Relaxed structures: CsNiO2

In CsNiO2, the spins of the Ni atoms were started parallel, alternating in sign from one plane of Ni to the next, or absent. Indices refer to the conventional cell of the ordered crystal (Cmcm). The atoms, the lattice and the sizes of the moments relaxed in each state.

CsNiO2 (Cmcm), spins ferromagnetic, relaxed in r2SCAN (VASP):
{"group": "Cmcm", "cell": {"a": 5.326, "b": 12.156, "c": 5.39}, "sites": [["Cs", "4c", 0, 0.1821, 0.75], ["Ni", "4c", 0, 0.4985, 0.75], ["O", "8f", 0, 0.401, 0.0028]]}

CsNiO2 (Cmcm), spins ferromagnetic, relaxed in PBEsol (VASP):
{"group": "Cmcm", "cell": {"a": 5.284, "b": 11.944, "c": 5.393}, "sites": [["Cs", "4c", 0, 0.1813, 0.75], ["Ni", "4c", 0, 0.4983, 0.75], ["O", "8f", 0, 0.3998, 0.0032]]}

CsNiO2 (Cmcm), spins ferromagnetic, relaxed in MS1 (VASP):
{"group": "Cmcm", "cell": {"a": 5.443, "b": 12.202, "c": 5.415}, "sites": [["Cs", "4c", 0, 0.1811, 0.25], ["Ni", "4c", 0, 0.4987, 0.25], ["O", "8f", 0, 0.4008, 0.5025]]}

CsNiO2 (Cmcm), spins alternating (001) planes, relaxed in r2SCAN (VASP):
{"group": "Cmcm", "cell": {"a": 5.331, "b": 12.123, "c": 5.383}, "sites": [["Cs", "4c", 0, 0.1813, 0.25], ["Ni", "4c", 0, 0.4984, 0.25], ["O", "8f", 0, 0.4011, 0.5028]]}

CsNiO2 (Cmcm), spins alternating (001) planes, relaxed in PBEsol (VASP):
{"group": "Cmcm", "cell": {"a": 5.289, "b": 11.912, "c": 5.387}, "sites": [["Cs", "4c", 0, 0.1806, 0.25], ["Ni", "4c", 0, 0.4982, 0.25], ["O", "8f", 0, 0.4, 0.5032]]}

CsNiO2 (Cmcm), spins alternating (010) planes, relaxed in r2SCAN (VASP):
{"group": "Cmcm", "cell": {"a": 5.328, "b": 12.154, "c": 5.391}, "sites": [["Cs", "4c", 0, 0.182, 0.75], ["Ni", "4c", 0, 0.4985, 0.75], ["O", "8f", 0, 0.401, 0.0029]]}

CsNiO2 (Cmcm), spins alternating (010) planes, relaxed in PBEsol (VASP):
{"group": "Cmcm", "cell": {"a": 5.281, "b": 11.948, "c": 5.393}, "sites": [["Cs", "4c", 0, 0.1814, 0.75], ["Ni", "4c", 0, 0.4983, 0.75], ["O", "8f", 0, 0.3998, 0.0032]]}

CsNiO2 (started in Cmcm), spins alternating (110) planes, relaxed in r2SCAN (VASP):
{"group": "P2_1/m", "cell": {"a": 5.325, "b": 5.391, "c": 6.633, "beta": 113.62}, "sites": [["Cs", "2e", 0.1821, 0.75, 0.3641], ["Ni", "2e", 0.4986, 0.75, 0.9969], ["O", "4f", 0.4007, 0.0029, 0.802]]}

CsNiO2 (started in Cmcm), spins alternating (110) planes, relaxed in PBEsol (VASP):
{"group": "P2_1/m", "cell": {"a": 5.282, "b": 5.393, "c": 6.527, "beta": 113.85}, "sites": [["Cs", "2e", 0.1812, 0.75, 0.3624], ["Ni", "2e", 0.4984, 0.75, 0.9967], ["O", "4f", 0.3995, 0.0032, 0.7994]]}

CsNiO2 (Cmcm), no spin, relaxed in r2SCAN (VASP):
{"group": "Cmcm", "cell": {"a": 5.332, "b": 12.121, "c": 5.385}, "sites": [["Cs", "4c", 0, 0.1813, 0.75], ["Ni", "4c", 0, 0.4985, 0.75], ["O", "8f", 0, 0.4012, 0.0028]]}

CsNiO2 (Cmcm), no spin, relaxed in PBEsol (VASP):
{"group": "Cmcm", "cell": {"a": 5.289, "b": 11.912, "c": 5.389}, "sites": [["Cs", "4c", 0, 0.1806, 0.75], ["Ni", "4c", 0, 0.4983, 0.75], ["O", "8f", 0, 0.4, 0.0032]]}

CsNiO2 (Cmcm), no spin, relaxed in MS1 (VASP):
{"group": "Cmcm", "cell": {"a": 5.436, "b": 12.182, "c": 5.406}, "sites": [["Cs", "4c", 0, 0.1804, 0.25], ["Ni", "4c", 0, 0.4986, 0.25], ["O", "8f", 0, 0.401, 0.5024]]}
